Relaxed structures: Mg4Zn2S4TeSe

Shear strain was applied to Mg4Zn2S4TeSe between [001] and [010]. The strain is the decrease of the right angle between them, in hundredths of a radian. Indices refer to the conventional cell of the ordered crystal (Cm). Only the atoms relaxed in the strained cells.

Mg4Zn2S4TeSe (Cm), relaxed in HSE06 (our DFT code):
{"group": "Cm", "cell": {"a": 7.084, "b": 12.139, "c": 6.653, "beta": 90.16}, "sites": [["Mg", "4b", 0.1621, 0.1708, 0.5028], ["Mg", "4b", 0.3479, 0.3189, 0.0076], ["S", "4b", 0.1671, 0.1636, 0.8741], ["S", "4b", 0.3338, 0.3338, 0.3754], ["Se", "2a", 0.3362, 0, 0.3611], ["Te", "2a", 0.1583, 0.5, 0.8604], ["Zn", "2a", 0.1755, 0.5, 0.4637], ["Zn", "2a", 0.308, 0, 0.9896]]}

Mg4Zn2S4TeSe (Cm), relaxed in LDA (VASP):
{"group": "Cm", "cell": {"a": 6.982, "b": 11.925, "c": 6.566, "beta": 90.23}, "sites": [["Mg", "4b", 0.1625, 0.1704, 0.5029], ["Mg", "4b", 0.3479, 0.3189, 0.0084], ["S", "4b", 0.1675, 0.1623, 0.8744], ["S", "4b", 0.3327, 0.3353, 0.3765], ["Se", "2a", 0.3394, 0, 0.3582], ["Te", "2a", 0.1557, 0.5, 0.8582], ["Zn", "2a", 0.1753, 0.5, 0.4643], ["Zn", "2a", 0.3084, 0, 0.9896]]}

Mg4Zn2S4TeSe (Cm), +1.5% shear strain between [001] and [010], relaxed in HSE06 (our DFT code):
12
Lattice="0.0333 6.0696 -3.5422 0.0574 6.0698 3.5422 6.653 0.0501 -0.0039" pbc="T T T"
S 2.52 4.074 -2.367
Mg 3.357 2.093 -1.15
Zn 3.126 6.088 -1.246
Mg 3.417 10.084 -1.151
Te 5.766 6.119 -1.125
Mg 0.069 2.195 1.077
Mg 0.131 9.938 1.078
S 2.516 2.039 1.176
Se 2.452 6.092 1.158
Zn 6.634 6.115 1.357
S 5.854 4.133 2.356
S 5.883 8.106 2.355

Mg4Zn2S4TeSe (Cm), +1.5% shear strain between [001] and [010], relaxed in PBEsol (our DFT code):
12
Lattice="0.0312 6.0199 -3.5261 0.0591 6.0201 3.5261 6.6234 0.0497 0" pbc="T T T"
S 2.516 4.058 -2.348
S 2.544 8.026 -2.348
Zn 3.113 6.037 -1.237
Mg 3.342 2.07 -1.146
Te 5.724 6.07 -1.097
Mg 3.403 10.006 -1.146
Mg 0.072 2.175 1.073
Se 2.424 6.041 1.132
Mg 0.135 9.858 1.074
Zn 6.605 6.066 1.351
S 5.834 4.116 2.346
S 5.863 8.025 2.344

Mg4Zn2S4TeSe (Cm), +1.5% shear strain between [001] and [010], relaxed in r2SCAN (our DFT code):
12
Lattice="0.0327 6.0516 -3.5351 0.058 6.0518 3.5351 6.6487 0.0499 -0.0026" pbc="T T T"
S 2.52 4.07 -2.357
S 2.548 8.077 -2.357
Zn 3.128 6.07 -1.239
Mg 3.355 2.083 -1.149
Te 5.755 6.101 -1.114
Mg 3.415 10.058 -1.149
Mg 0.071 2.187 1.075
Se 2.441 6.073 1.149
Mg 0.133 9.909 1.076
Zn 6.631 6.097 1.352
S 5.852 4.129 2.35
S 5.881 8.075 2.348

Mg4Zn2S4TeSe (Cm), +1.5% shear strain between [001] and [010], relaxed in LDA (VASP):
12
Lattice="0.0306 5.9627 -3.4914 0.0589 5.9629 3.4914 6.5662 0.0492 0.0005" pbc="T T T"
S 2.494 4.02 -2.324
S 2.521 7.949 -2.323
Zn 3.088 5.98 -1.224
Mg 3.312 2.049 -1.135
Te 5.675 6.012 -1.086
Mg 3.373 9.911 -1.135
Mg 0.073 2.157 1.062
Se 2.401 5.984 1.121
Mg 0.136 9.762 1.063
Zn 6.548 6.008 1.339
S 5.781 4.078 2.324
S 5.81 7.949 2.322

Mg4Zn2S4TeSe (Cm), +3% shear strain between [001] and [010], relaxed in HSE06 (our DFT code):
12
Lattice="0.0787 6.0695 -3.5423 0.1027 6.0699 3.5422 6.653 0.1002 -0.0039" pbc="T T T"
S 2.551 4.096 -2.368
Mg 3.372 2.112 -1.151
Zn 3.172 6.106 -1.246
Mg 3.493 10.103 -1.152
Te 5.811 6.169 -1.124
Mg 0.084 2.192 1.077
Mg 0.207 9.934 1.079
S 2.53 2.061 1.175
Se 2.497 6.113 1.158
Zn 6.68 6.161 1.357
S 5.885 4.184 2.358
S 5.943 8.157 2.355

Mg4Zn2S4TeSe (Cm), +3% shear strain between [001] and [010], relaxed in PBEsol (our DFT code):
12
Lattice="0.0763 6.0198 -3.5261 0.1043 6.0203 3.5261 6.6234 0.0993 0" pbc="T T T"
S 2.547 4.08 -2.349
S 2.603 8.047 -2.348
Zn 3.158 6.055 -1.238
Mg 3.357 2.088 -1.146
Te 5.769 6.119 -1.095
Mg 3.478 10.024 -1.147
Mg 0.087 2.172 1.074
Se 2.469 6.063 1.131
Mg 0.211 9.855 1.075
Zn 6.651 6.111 1.352
S 5.864 4.167 2.348
S 5.922 8.076 2.344

Mg4Zn2S4TeSe (Cm), +3% shear strain between [001] and [010], relaxed in r2SCAN (our DFT code):
12
Lattice="0.078 6.0515 -3.5351 0.1033 6.0519 3.5351 6.6487 0.0999 -0.0026" pbc="T T T"
S 2.551 4.092 -2.359
S 2.608 8.099 -2.358
Zn 3.173 6.088 -1.24
Mg 3.37 2.101 -1.149
Te 5.8 6.151 -1.113
Mg 3.491 10.077 -1.15
Mg 0.085 2.184 1.075
Se 2.486 6.095 1.148
Mg 0.209 9.906 1.077
Zn 6.677 6.143 1.352
S 5.941 8.125 2.348
S 5.883 4.179 2.351

Mg4Zn2S4TeSe (Cm), +3% shear strain between [001] and [010], relaxed in LDA (VASP):
12
Lattice="0.0754 5.9626 -3.4914 0.1037 5.963 3.4914 6.5662 0.0984 0.0005" pbc="T T T"
S 2.525 4.042 -2.325
S 2.58 7.971 -2.324
Zn 3.133 5.998 -1.225
Mg 3.327 2.067 -1.135
Te 5.719 6.061 -1.085
Mg 3.449 9.929 -1.136
Mg 0.087 2.153 1.063
Se 2.446 6.005 1.12
Mg 0.212 9.758 1.064
Zn 6.593 6.053 1.339
S 5.812 4.128 2.326
S 5.869 7.999 2.322

Mg4Zn2S4TeSe (Cm), +4.5% shear strain between [001] and [010], relaxed in HSE06 (our DFT code):
12
Lattice="0.124 6.0694 -3.5423 0.1481 6.07 3.5421 6.653 0.1502 -0.0039" pbc="T T T"
S 2.582 4.118 -2.37
Mg 3.387 2.13 -1.152
Zn 3.217 6.124 -1.248
Mg 3.569 10.122 -1.153
Te 5.856 6.219 -1.122
Mg 0.099 2.189 1.078
Mg 0.283 9.931 1.081
S 2.544 2.083 1.174
Se 2.542 6.135 1.156
Zn 6.725 6.207 1.358
S 5.915 4.234 2.36
S 6.003 8.207 2.356

Mg4Zn2S4TeSe (Cm), +4.5% shear strain between [001] and [010], relaxed in PBEsol (our DFT code):
12
Lattice="0.1215 6.0197 -3.5261 0.1495 6.0204 3.5261 6.6234 0.149 0" pbc="T T T"
S 2.578 4.101 -2.351
S 2.662 8.069 -2.35
Zn 3.203 6.072 -1.239
Mg 3.372 2.105 -1.148
Te 5.814 6.169 -1.094
Mg 3.554 10.042 -1.149
Mg 0.101 2.169 1.075
Se 2.513 6.084 1.129
Mg 0.287 9.851 1.077
Zn 6.696 6.157 1.353
S 5.982 8.127 2.345
S 5.895 4.217 2.35

Mg4Zn2S4TeSe (Cm), +4.5% shear strain between [001] and [010], relaxed in r2SCAN (our DFT code):
12
Lattice="0.1233 6.0514 -3.5352 0.1486 6.052 3.5351 6.6487 0.1498 -0.0026" pbc="T T T"
S 2.583 4.114 -2.36
Zn 3.219 6.105 -1.242
Mg 3.567 10.095 -1.151
Mg 3.385 2.12 -1.15
Te 5.845 6.2 -1.111
Mg 0.1 2.181 1.076
Se 2.531 6.117 1.146
Mg 0.285 9.902 1.078
S 2.544 2.07 1.176
Zn 6.722 6.188 1.353
S 6.001 8.175 2.349
S 5.913 4.23 2.354

Mg4Zn2S4TeSe (Cm), +4.5% shear strain between [001] and [010], relaxed in LDA (VASP):
12
Lattice="0.1202 5.9625 -3.4914 0.1484 5.9631 3.4914 6.5662 0.1476 0.0005" pbc="T T T"
S 2.556 4.063 -2.327
S 2.638 7.992 -2.326
Zn 3.178 6.015 -1.227
Mg 3.342 2.084 -1.137
Te 5.763 6.11 -1.083
Mg 3.524 9.947 -1.138
Mg 0.101 2.15 1.064
Se 2.49 6.026 1.118
Mg 0.288 9.755 1.066
Zn 6.638 6.098 1.341
S 5.842 4.178 2.329
S 5.928 8.049 2.323
